Relaxed structures: TaS2

A uniaxial stress strained TaS2 along [0001]. Positive strain is tensile. The atoms and the rest of the lattice relaxed, so that the only stress is the imposed one.

TaS2 (R3m), relaxed in optB88-vdW (CP2K):
{"group": "R3m", "cell": {"a": 3.33, "c": 18.319}, "sites": [["S", "3a", 0, 0, 0.5811], ["S", "3a", 0, 0, 0.7521], ["Ta", "3a", 0, 0, 0]]}

TaS2 (R3m), -1% uniaxial strain along [0001], relaxed in r2SCAN+D3(BJ) (our DFT code):
{"group": "R3m", "cell": {"a": 3.32, "c": 18.13}, "sites": [["S", "3a", 0, 0, 0.2479], ["S", "3a", 0, 0, 0.4189], ["Ta", "3a", 0, 0, 0]]}

TaS2 (R3m), -1% uniaxial strain along [0001], relaxed in rVV10 (our DFT code):
{"group": "R3m", "cell": {"a": 3.363, "c": 18.21}, "sites": [["S", "3a", 0, 0, 0.5802], ["S", "3a", 0, 0, 0.753], ["Ta", "3a", 0, 0, 0]]}

TaS2 (R3m), -1% uniaxial strain along [0001], relaxed in LDA (VASP):
{"group": "R3m", "cell": {"a": 3.276, "c": 17.555}, "sites": [["S", "3a", 0, 0, 0.578], ["S", "3a", 0, 0, 0.7551], ["Ta", "3a", 0, 0, 0.0001]]}

TaS2 (R3m), -1% uniaxial strain along [0001], relaxed in HSE06+D3(BJ) (our DFT code):
{"group": "R3m", "cell": {"a": 3.279, "c": 17.424}, "sites": [["S", "3a", 0, 0, 0.2446], ["S", "3a", 0, 0, 0.4223], ["Ta", "3a", 0, 0, 0.9999]]}

TaS2 (R3m), -1% uniaxial strain along [0001], relaxed in optB88-vdW (CP2K):
{"group": "R3m", "cell": {"a": 3.332, "c": 18.132}, "sites": [["S", "3a", 0, 0, 0.5803], ["S", "3a", 0, 0, 0.7528], ["Ta", "3a", 0, 0, 0.0001]]}

TaS2 (R3m), -2% uniaxial strain along [0001], relaxed in r2SCAN+D3(BJ) (our DFT code):
{"group": "R3m", "cell": {"a": 3.321, "c": 17.947}, "sites": [["S", "3a", 0, 0, 0.5803], ["S", "3a", 0, 0, 0.7528], ["Ta", "3a", 0, 0, 0.0001]]}

TaS2 (R3m), -2% uniaxial strain along [0001], relaxed in rVV10 (our DFT code):
{"group": "R3m", "cell": {"a": 3.365, "c": 18.026}, "sites": [["S", "3a", 0, 0, 0.2463], ["S", "3a", 0, 0, 0.4206], ["Ta", "3a", 0, 0, 0.9999]]}

TaS2 (R3m), -2% uniaxial strain along [0001], relaxed in LDA (VASP):
{"group": "R3m", "cell": {"a": 3.277, "c": 17.377}, "sites": [["S", "3a", 0, 0, 0.2441], ["S", "3a", 0, 0, 0.4228], ["Ta", "3a", 0, 0, 0.9999]]}

TaS2 (R3m), -2% uniaxial strain along [0001], relaxed in HSE06+D3(BJ) (our DFT code):
{"group": "R3m", "cell": {"a": 3.28, "c": 17.248}, "sites": [["S", "3a", 0, 0, 0.2438], ["S", "3a", 0, 0, 0.4231], ["Ta", "3a", 0, 0, 0.9999]]}

TaS2 (R3m), -2% uniaxial strain along [0001], relaxed in optB88-vdW (CP2K):
{"group": "R3m", "cell": {"a": 3.333, "c": 17.949}, "sites": [["S", "3a", 0, 0, 0.2465], ["S", "3a", 0, 0, 0.4204], ["Ta", "3a", 0, 0, 0.9999]]}

TaS2 (R3m), -3% uniaxial strain along [0001], relaxed in r2SCAN+D3(BJ) (our DFT code):
{"group": "R3m", "cell": {"a": 3.323, "c": 17.764}, "sites": [["S", "3a", 0, 0, 0.5796], ["S", "3a", 0, 0, 0.7536], ["Ta", "3a", 0, 0, 0.0001]]}

TaS2 (R3m), -3% uniaxial strain along [0001], relaxed in rVV10 (our DFT code):
{"group": "R3m", "cell": {"a": 3.366, "c": 17.842}, "sites": [["S", "3a", 0, 0, 0.5787], ["S", "3a", 0, 0, 0.7545], ["Ta", "3a", 0, 0, 0.0001]]}

TaS2 (R3m), -3% uniaxial strain along [0001], relaxed in LDA (VASP):
{"group": "R3m", "cell": {"a": 3.279, "c": 17.2}, "sites": [["S", "3a", 0, 0, 0.2434], ["S", "3a", 0, 0, 0.4235], ["Ta", "3a", 0, 0, 0.9999]]}

TaS2 (R3m), -3% uniaxial strain along [0001], relaxed in optPBE-vdW (VASP):
{"group": "R3m", "cell": {"a": 3.355, "c": 18.254}, "sites": [["S", "3a", 0, 0, 0.5808], ["S", "3a", 0, 0, 0.7524], ["Ta", "3a", 0, 0, 0]]}

TaS2 (R3m), -3% uniaxial strain along [0001], relaxed in HSE06+D3(BJ) (our DFT code):
{"group": "R3m", "cell": {"a": 3.281, "c": 17.072}, "sites": [["S", "3a", 0, 0, 0.2431], ["S", "3a", 0, 0, 0.4238], ["Ta", "3a", 0, 0, 0.9999]]}

TaS2 (R3m), -3% uniaxial strain along [0001], relaxed in optB88-vdW (CP2K):
{"group": "R3m", "cell": {"a": 3.335, "c": 17.766}, "sites": [["S", "3a", 0, 0, 0.5788], ["S", "3a", 0, 0, 0.7543], ["Ta", "3a", 0, 0, 0.0001]]}

TaS2 (R3m), -3% uniaxial strain along [0001], other dimensions held, relaxed in r2SCAN+D3(BJ) (our DFT code):
{"group": "R3m", "cell": {"a": 3.319, "c": 17.764}, "sites": [["S", "3a", 0, 0, 0.2464], ["S", "3a", 0, 0, 0.4205], ["Ta", "3a", 0, 0, 0.9999]]}

TaS2 (R3m), -3% uniaxial strain along [0001], other dimensions held, relaxed in rVV10 (our DFT code):
{"group": "R3m", "cell": {"a": 3.362, "c": 17.842}, "sites": [["S", "3a", 0, 0, 0.2455], ["S", "3a", 0, 0, 0.4214], ["Ta", "3a", 0, 0, 0.9999]]}

TaS2 (R3m), -3% uniaxial strain along [0001], other dimensions held, relaxed in LDA (VASP):
{"group": "R3m", "cell": {"a": 3.275, "c": 17.2}, "sites": [["S", "3a", 0, 0, 0.5764], ["S", "3a", 0, 0, 0.7567], ["Ta", "3a", 0, 0, 0.0001]]}

TaS2 (R3m), -3% uniaxial strain along [0001], other dimensions held, relaxed in HSE06+D3(BJ) (our DFT code):
{"group": "R3m", "cell": {"a": 3.277, "c": 17.072}, "sites": [["S", "3a", 0, 0, 0.243], ["S", "3a", 0, 0, 0.4239], ["Ta", "3a", 0, 0, 0.9999]]}

TaS2 (R3m), -3% uniaxial strain along [0001], other dimensions held, relaxed in optB88-vdW (CP2K):
{"group": "R3m", "cell": {"a": 3.33, "c": 17.766}, "sites": [["S", "3a", 0, 0, 0.5788], ["S", "3a", 0, 0, 0.7543], ["Ta", "3a", 0, 0, 0.0001]]}
